Relaxed structures: Mg9Si5

In Mg9Si5, one Mg atom in 18 (11-fold site) was replaced by Zr or Hf. All runs used one cell of 28 atoms, in which the atoms and the lattice relaxed.

Mg9Si5 (P63/m), relaxed in mBEEF (VASP):
{"group": "P6_3/m", "cell": {"a": 7.093, "c": 12.185}, "sites": [["Mg", "6h", 0.0717, 0.7262, 0.75], ["Mg", "12i", 0.0839, 0.678, 0.0836], ["Si", "2c", "1/3", "2/3", 0.25], ["Si", "4e", 0, 0, 0.1011], ["Si", "4f", "1/3", "2/3", 0.5868]]}

Zr substituting for Mg (11-fold site) in Mg9Si5 (P63/m), 1 in 18, relaxed in r2SCAN (our DFT code):
28
Lattice="7.1224 -0.0631 0 -3.6156 6.2214 0 0 0 12.2462" pbc="T T T"
Mg 0.802 2.523 1.021
Mg -1.834 4.189 1.014
Mg 0.969 5.664 1.008
Si 3.509 2.026 1.099
Si -3.551 6.213 1.28
Zr 2.231 0.399 3.062
Mg 5.571 1.57 3.062
Mg 2.84 4.048 3.062
Si -0.071 4.187 3.062
Si -3.551 6.213 4.843
Si 3.509 2.026 5.024
Mg 0.802 2.523 5.102
Mg -1.834 4.189 5.109
Mg 0.969 5.664 5.115
Mg 2.562 0.484 7.103
Mg 2.677 3.658 7.144
Mg 5.355 1.947 7.157
Si -0.041 4.131 7.203
Si 7.107 -0.044 7.357
Si 3.54 2.034 9.185
Mg 0.71 2.116 9.185
Mg -2.12 4.544 9.185
Mg 1.284 5.737 9.185
Si 7.107 -0.044 11.012
Mg 5.355 1.947 11.212
Mg 2.677 3.658 11.225
Si -0.041 4.131 11.166
Mg 2.562 0.484 11.266

Zr substituting for Mg (11-fold site) in Mg9Si5 (P63/m), 1 in 18, relaxed in PBEsol (our DFT code):
28
Lattice="7.1085 -0.0651 0 -3.6104 6.2065 0 0 0 12.1834" pbc="T T T"
Mg 0.796 2.515 1.023
Mg -1.841 4.191 0.997
Mg 0.969 5.651 0.992
Si 3.5 2.011 1.112
Si -3.548 6.199 1.291
Zr 2.22 0.401 3.046
Mg 5.56 1.58 3.046
Mg 2.83 4.024 3.046
Si -0.084 4.197 3.046
Si -3.548 6.199 4.8
Si 3.5 2.011 4.979
Mg 0.796 2.515 5.069
Mg -1.841 4.191 5.095
Mg 0.969 5.651 5.1
Mg 2.558 0.485 7.069
Mg 5.345 1.933 7.11
Mg 2.679 3.642 7.1
Si -0.038 4.117 7.172
Si 7.096 -0.048 7.319
Si 3.537 2.024 9.138
Mg 0.702 2.118 9.138
Mg -2.111 4.531 9.138
Mg 1.289 5.716 9.138
Si 7.096 -0.048 10.956
Si -0.038 4.117 11.103
Mg 2.558 0.485 11.206
Mg 5.345 1.933 11.165
Mg 2.679 3.642 11.175

Zr substituting for Mg (11-fold site) in Mg9Si5 (P63/m), 1 in 18, relaxed in mBEEF (VASP):
28
Lattice="7.0796 -0.0602 0 -3.5917 6.1796 0 0 0 12.1522" pbc="T T T"
Mg 0.801 2.51 1.012
Mg -1.826 4.16 1.005
Mg 0.957 5.629 1.005
Si 3.489 2.015 1.08
Si -3.536 6.173 1.266
Zr 2.213 0.4 3.038
Mg 5.542 1.57 3.038
Mg 2.821 4.027 3.038
Si -0.071 4.15 3.038
Si -3.536 6.173 4.81
Si 3.489 2.015 4.996
Mg 0.801 2.51 5.064
Mg -1.826 4.16 5.071
Mg 0.957 5.629 5.071
Mg 2.553 0.48 7.061
Mg 5.328 1.936 7.106
Mg 2.66 3.632 7.098
Si -0.037 4.103 7.144
Si 7.069 -0.045 7.31
Si 3.523 2.02 9.114
Mg 0.708 2.107 9.114
Mg -2.102 4.506 9.114
Mg 1.281 5.7 9.114
Si 7.069 -0.045 10.918
Mg 5.328 1.936 11.123
Mg 2.66 3.632 11.13
Si -0.037 4.103 11.084
Mg 2.553 0.48 11.168

Zr substituting for Mg (11-fold site) in Mg9Si5 (P63/m), 1 in 18, relaxed in HSE06 (our DFT code):
28
Lattice="7.1278 -0.0674 0 -3.6222 6.2209 0 0 0 12.241" pbc="T T T"
Mg 0.798 2.518 1.017
Mg -1.846 4.193 1.004
Mg 0.976 5.666 1.004
Si 3.506 2.018 1.098
Si -3.555 6.212 1.303
Zr 2.24 0.406 3.06
Mg 5.562 1.574 3.06
Mg 2.833 4.034 3.06
Si -0.085 4.198 3.06
Si -3.555 6.212 4.817
Si 3.506 2.018 5.023
Mg 0.798 2.518 5.103
Mg -1.846 4.193 5.116
Mg 0.976 5.666 5.116
Mg 2.565 0.481 7.108
Mg 2.677 3.652 7.144
Mg 5.363 1.94 7.159
Si -0.042 4.129 7.197
Si 7.116 -0.05 7.346
Si 3.545 2.028 9.181
Mg 0.708 2.114 9.181
Mg -2.125 4.543 9.181
Mg 1.289 5.731 9.181
Si 7.116 -0.05 11.015
Mg 5.363 1.94 11.203
Mg 2.677 3.652 11.217
Si -0.042 4.129 11.165
Mg 2.565 0.481 11.253

Hf substituting for Mg (11-fold site) in Mg9Si5 (P63/m), 1 in 18, relaxed in r2SCAN (our DFT code):
28
Lattice="7.1175 -0.0674 0 -3.617 6.2154 0 0 0 12.2315" pbc="T T T"
Mg 0.796 2.526 1.037
Mg -1.843 4.195 1.008
Mg 0.978 5.662 1.001
Si 3.496 2.012 1.109
Si 0.074 0.001 1.326
Hf 2.241 0.404 3.058
Mg 5.554 1.578 3.058
Mg 2.824 4.032 3.058
Si -0.087 4.213 3.058
Si 0.074 0.001 4.79
Si 3.496 2.012 5.007
Mg 0.796 2.526 5.079
Mg -1.843 4.195 5.107
Mg 0.978 5.662 5.115
Mg 2.566 0.478 7.1
Mg 5.353 1.937 7.144
Mg 2.669 3.64 7.137
Si -0.043 4.121 7.191
Si 7.106 -0.055 7.32
Si 3.539 2.024 9.174
Mg 0.702 2.095 9.174
Mg -2.124 4.54 9.174
Mg 1.288 5.723 9.174
Si 7.106 -0.055 11.028
Mg 2.566 0.478 11.247
Mg 5.353 1.937 11.203
Mg 2.669 3.64 11.21
Si -0.043 4.121 11.156

Hf substituting for Mg (11-fold site) in Mg9Si5 (P63/m), 1 in 18, relaxed in PBEsol (our DFT code):
28
Lattice="7.1051 -0.0682 0 -3.6115 6.2006 0 0 0 12.1748" pbc="T T T"
Mg 0.788 2.514 1.03
Mg -1.848 4.196 0.992
Mg 0.98 5.647 0.987
Si 3.489 2 1.118
Si 0.071 0 1.342
Hf 2.236 0.408 3.044
Mg 5.543 1.592 3.044
Mg 2.813 4.004 3.044
Si -0.095 4.213 3.044
Si 0.071 0 4.745
Si 3.489 2 4.969
Mg 0.788 2.514 5.057
Mg -1.848 4.196 5.096
Mg 0.98 5.647 5.101
Mg 2.563 0.479 7.068
Mg 5.343 1.928 7.105
Mg 2.671 3.627 7.098
Si -0.039 4.109 7.166
Si 7.095 -0.056 7.279
Si 3.537 2.015 9.131
Mg 0.694 2.097 9.131
Mg -2.119 4.532 9.131
Mg 1.296 5.705 9.131
Si 7.095 -0.056 10.983
Si -0.039 4.109 11.096
Mg 2.563 0.479 11.194
Mg 5.343 1.928 11.158
Mg 2.671 3.627 11.164

Hf substituting for Mg (11-fold site) in Mg9Si5 (P63/m), 1 in 18, relaxed in mBEEF (VASP):
28
Lattice="7.0732 -0.0643 0 -3.5922 6.1733 0 0 0 12.1279" pbc="T T T"
Mg 0.795 2.514 1.034
Mg -1.836 4.165 1
Mg 0.965 5.628 0.998
Si 3.474 2 1.094
Si 0.068 0.005 1.309
Hf 2.223 0.402 3.032
Mg 5.523 1.579 3.032
Mg 2.808 4.015 3.032
Si -0.089 4.181 3.032
Si 0.068 0.005 4.755
Si 3.474 2 4.97
Mg 0.795 2.514 5.03
Mg -1.836 4.165 5.064
Mg 0.965 5.628 5.066
Mg 2.556 0.474 7.049
Mg 5.325 1.925 7.085
Mg 2.652 3.614 7.083
Si -0.039 4.092 7.125
Si 7.066 -0.057 7.268
Si 3.522 2.009 9.096
Mg 0.7 2.088 9.096
Mg -2.105 4.5 9.096
Mg 1.281 5.684 9.096
Si 7.066 -0.057 10.924
Mg 2.556 0.474 11.143
Mg 5.325 1.925 11.106
Mg 2.652 3.614 11.109
Si -0.039 4.092 11.067

Hf substituting for Mg (11-fold site) in Mg9Si5 (P63/m), 1 in 18, relaxed in HSE06 (our DFT code):
28
Lattice="7.1253 -0.0699 0 -3.6232 6.2153 0 0 0 12.2367" pbc="T T T"
Mg 0.792 2.52 1.026
Mg -1.853 4.196 1.002
Mg 0.982 5.663 0.999
Si 3.498 2.007 1.106
Si -3.55 6.213 1.337
Hf 2.245 0.412 3.059
Mg 5.555 1.582 3.059
Mg 2.822 4.022 3.059
Si -0.094 4.213 3.059
Si -3.55 6.213 4.782
Si 3.498 2.007 5.012
Mg 0.792 2.52 5.092
Mg -1.853 4.196 5.116
Mg 0.982 5.663 5.119
Mg 2.569 0.477 7.108
Mg 2.671 3.64 7.143
Mg 5.363 1.933 7.155
Si -0.043 4.122 7.192
Si -0.008 0.013 7.323
Si 3.545 2.021 9.177
Mg 0.702 2.099 9.177
Mg -2.129 4.54 9.177
Mg 1.292 5.72 9.177
Si -0.008 0.013 11.032
Mg 2.569 0.477 11.246
Mg 5.363 1.933 11.2
Mg 2.671 3.64 11.212
Si -0.043 4.122 11.163
